Relaxed structures: MgAl2GeN4

In MgAl2GeN4, every Al atom was replaced by Ga or In. Each began in the structure of MgAl2GeN4, and the atoms and the lattice relaxed within its symmetry.

MgAl2GeN4 (Pm), relaxed in rSCAN (VASP):
{"group": "Pm", "cell": {"a": 5.073, "b": 3.132, "c": 5.564, "beta": 90.04}, "sites": [["Al", "1a", 0.9935, 0, 0.0041], ["Al", "1b", 0.0047, 0.5, 0.4945], ["Ge", "1a", 0.5022, 0, 0.6764], ["Mg", "1b", 0.4987, 0.5, 0.1626], ["N", "1a", 0.1253, 0, 0.6663], ["N", "1a", 0.6293, 0, 0.9772], ["N", "1b", 0.0921, 0.5, 0.1704], ["N", "1b", 0.6269, 0.5, 0.5152]]}

MgAl2GeN4 (Pm), relaxed in mBEEF (VASP):
{"group": "Pm", "cell": {"a": 5.059, "b": 3.119, "c": 5.552, "beta": 90.01}, "sites": [["Al", "1a", 0.9927, 0, 0.0029], ["Al", "1b", 0.0052, 0.5, 0.4938], ["Ge", "1a", 0.5027, 0, 0.678], ["Mg", "1b", 0.4979, 0.5, 0.1628], ["N", "1a", 0.1285, 0, 0.6655], ["N", "1a", 0.6289, 0, 0.9766], ["N", "1b", 0.0911, 0.5, 0.1695], ["N", "1b", 0.6258, 0.5, 0.5176]]}

MgAl2GeN4 (Pm), relaxed in LDA (SIESTA):
{"group": "Pm", "cell": {"a": 5.054, "b": 3.117, "c": 5.553, "beta": 90.02}, "sites": [["Al", "1a", 0.9943, 0, 0.0036], ["Al", "1b", 0.0049, 0.5, 0.4949], ["Ge", "1a", 0.5023, 0, 0.6765], ["Mg", "1b", 0.4987, 0.5, 0.163], ["N", "1a", 0.1246, 0, 0.667], ["N", "1a", 0.6296, 0, 0.9765], ["N", "1b", 0.0914, 0.5, 0.1708], ["N", "1b", 0.6269, 0.5, 0.5145]]}

MgGa2GeN4 (Pm), relaxed in PBEsol (Quantum ESPRESSO):
{"group": "Pm", "cell": {"a": 5.169, "b": 3.172, "c": 5.656, "beta": 90.05}, "sites": [["Ga", "1a", 0.992, 0, 0.0022], ["Ga", "1b", 0.004, 0.5, 0.4961], ["Ge", "1a", 0.5029, 0, 0.6768], ["Mg", "1b", 0.4982, 0.5, 0.1622], ["N", "1a", 0.1346, 0, 0.6678], ["N", "1a", 0.6218, 0, 0.975], ["N", "1b", 0.0998, 0.5, 0.1704], ["N", "1b", 0.6194, 0.5, 0.5162]]}

MgGa2GeN4 (Pm), relaxed in rSCAN (VASP):
{"group": "Pm", "cell": {"a": 5.173, "b": 3.175, "c": 5.648, "beta": 90.03}, "sites": [["Ga", "1a", 0.9918, 0, 0.0019], ["Ga", "1b", 0.004, 0.5, 0.495], ["Ge", "1a", 0.5027, 0, 0.6772], ["Mg", "1b", 0.498, 0.5, 0.1625], ["N", "1a", 0.1338, 0, 0.6671], ["N", "1a", 0.6219, 0, 0.9772], ["N", "1b", 0.1009, 0.5, 0.1695], ["N", "1b", 0.6199, 0.5, 0.516]]}

MgGa2GeN4 (Pm), relaxed in mBEEF (VASP):
{"group": "Pm", "cell": {"a": 5.166, "b": 3.164, "c": 5.633, "beta": 90.09}, "sites": [["Ga", "1a", 0.9914, 0, 0.0001], ["Ga", "1b", 0.0036, 0.5, 0.5055], ["Ge", "1a", 0.5004, 0, 0.3198], ["Mg", "1b", 0.4989, 0.5, 0.8367], ["N", "1a", 0.136, 0, 0.3349], ["N", "1a", 0.6226, 0, 0.0232], ["N", "1b", 0.1006, 0.5, 0.8324], ["N", "1b", 0.6193, 0.5, 0.4808]]}

MgGa2GeN4 (Pm), relaxed in LDA (SIESTA):
{"group": "Pm", "cell": {"a": 5.151, "b": 3.159, "c": 5.628, "beta": 90.08}, "sites": [["Ga", "1a", 0.9923, 0, 0.0023], ["Ga", "1b", 0.0039, 0.5, 0.4961], ["Ge", "1a", 0.503, 0, 0.6766], ["Mg", "1b", 0.4975, 0.5, 0.1622], ["N", "1a", 0.1328, 0, 0.668], ["N", "1a", 0.6228, 0, 0.9765], ["N", "1b", 0.1, 0.5, 0.1704], ["N", "1b", 0.6206, 0.5, 0.5144]]}

MgIn2GeN4 (Pm), relaxed in PBEsol (Quantum ESPRESSO):
{"group": "Pm", "cell": {"a": 5.462, "b": 3.34, "c": 5.998, "beta": 90.18}, "sites": [["Ge", "1a", 0.4996, 0, 0.3197], ["In", "1a", 0.993, 0, 0.0023], ["In", "1b", 0.0036, 0.5, 0.5013], ["Mg", "1b", 0.4952, 0.5, 0.8424], ["N", "1a", 0.1565, 0, 0.3301], ["N", "1a", 0.6025, 0, 0.0294], ["N", "1b", 0.1211, 0.5, 0.8292], ["N", "1b", 0.6012, 0.5, 0.4789]]}

MgIn2GeN4 (Pm), relaxed in rSCAN (VASP):
{"group": "Pm", "cell": {"a": 5.476, "b": 3.35, "c": 6.005, "beta": 90.19}, "sites": [["Ge", "1a", 0.4992, 0, 0.3196], ["In", "1a", 0.9931, 0, 0.0016], ["In", "1b", 0.0043, 0.5, 0.5017], ["Mg", "1b", 0.4942, 0.5, 0.8434], ["N", "1a", 0.1562, 0, 0.3301], ["N", "1a", 0.602, 0, 0.0281], ["N", "1b", 0.1226, 0.5, 0.8298], ["N", "1b", 0.6012, 0.5, 0.479]]}

MgIn2GeN4 (Pm), relaxed in mBEEF (VASP):
{"group": "Pm", "cell": {"a": 5.473, "b": 3.357, "c": 6.004, "beta": 90.02}, "sites": [["Ge", "1a", 0.4968, 0, 0.6837], ["In", "1a", 0.9936, 0, 0.9964], ["In", "1b", 0.0038, 0.5, 0.4968], ["Mg", "1b", 0.4954, 0.5, 0.1567], ["N", "1a", 0.158, 0, 0.6685], ["N", "1a", 0.6018, 0, 0.9722], ["N", "1b", 0.1231, 0.5, 0.1687], ["N", "1b", 0.6003, 0.5, 0.5236]]}

MgIn2GeN4 (Pm), relaxed in LDA (SIESTA):
{"group": "Pm", "cell": {"a": 5.455, "b": 3.338, "c": 5.991, "beta": 90.11}, "sites": [["Ge", "1a", 0.4999, 0, 0.3198], ["In", "1a", 0.993, 0, 0.0017], ["In", "1b", 0.0035, 0.5, 0.5018], ["Mg", "1b", 0.4955, 0.5, 0.8424], ["N", "1a", 0.1553, 0, 0.3297], ["N", "1a", 0.6025, 0, 0.028], ["N", "1b", 0.1221, 0.5, 0.8293], ["N", "1b", 0.6012, 0.5, 0.4808]]}

MgGa2GeN4 (Pm), held on the lattice of MgAl2GeN4, relaxed in r2SCAN (VASP):
{"group": "Pm", "cell": {"a": 5.07, "b": 3.131, "c": 5.568, "beta": 90.04}, "sites": [["Ga", "1a", 0.9938, 0, 0.0022], ["Ga", "1b", 0.0036, 0.5, 0.4958], ["Ge", "1a", 0.5021, 0, 0.6762], ["Mg", "1b", 0.4999, 0.5, 0.1629], ["N", "1a", 0.1329, 0, 0.6677], ["N", "1a", 0.6206, 0, 0.9763], ["N", "1b", 0.1021, 0.5, 0.1702], ["N", "1b", 0.6177, 0.5, 0.5154]]}

MgGa2GeN4 (Pm), held on the lattice of MgAl2GeN4, relaxed in PBEsol (Quantum ESPRESSO):
{"group": "Pm", "cell": {"a": 5.076, "b": 3.135, "c": 5.588, "beta": 90.01}, "sites": [["Ga", "1a", 0.9939, 0, 0.0019], ["Ga", "1b", 0.0037, 0.5, 0.4959], ["Ge", "1a", 0.5024, 0, 0.6762], ["Mg", "1b", 0.5, 0.5, 0.1631], ["N", "1a", 0.1325, 0, 0.6678], ["N", "1a", 0.6209, 0, 0.9759], ["N", "1b", 0.1012, 0.5, 0.1704], ["N", "1b", 0.6181, 0.5, 0.5154]]}

MgGa2GeN4 (Pm), held on the lattice of MgAl2GeN4, relaxed in rSCAN (VASP):
{"group": "Pm", "cell": {"a": 5.073, "b": 3.132, "c": 5.564, "beta": 90.04}, "sites": [["Ga", "1a", 0.9935, 0, 0.003], ["Ga", "1b", 0.0042, 0.5, 0.495], ["Ge", "1a", 0.5022, 0, 0.676], ["Mg", "1b", 0.4994, 0.5, 0.1629], ["N", "1a", 0.1313, 0, 0.6675], ["N", "1a", 0.6211, 0, 0.9782], ["N", "1b", 0.1026, 0.5, 0.1698], ["N", "1b", 0.6187, 0.5, 0.5142]]}

MgGa2GeN4 (Pm), held on the lattice of MgAl2GeN4, relaxed in mBEEF (VASP):
{"group": "Pm", "cell": {"a": 5.058, "b": 3.119, "c": 5.55, "beta": 90.01}, "sites": [["Ga", "1a", 0.9969, 0, 0.9992], ["Ga", "1b", 0.9995, 0.5, 0.5049], ["Ge", "1a", 0.5023, 0, 0.3222], ["Mg", "1b", 0.4995, 0.5, 0.837], ["N", "1a", 0.1336, 0, 0.334], ["N", "1a", 0.6232, 0, 0.0227], ["N", "1b", 0.1015, 0.5, 0.8301], ["N", "1b", 0.6163, 0.5, 0.4832]]}

MgGa2GeN4 (Pm), held on the lattice of MgAl2GeN4, relaxed in LDA (SIESTA):
{"group": "Pm", "cell": {"a": 5.054, "b": 3.117, "c": 5.553, "beta": 90.02}, "sites": [["Ga", "1a", 0.9942, 0, 0.002], ["Ga", "1b", 0.0036, 0.5, 0.496], ["Ge", "1a", 0.5026, 0, 0.6761], ["Mg", "1b", 0.4992, 0.5, 0.1632], ["N", "1a", 0.1308, 0, 0.6681], ["N", "1a", 0.6218, 0, 0.9774], ["N", "1b", 0.1014, 0.5, 0.1705], ["N", "1b", 0.6193, 0.5, 0.5135]]}
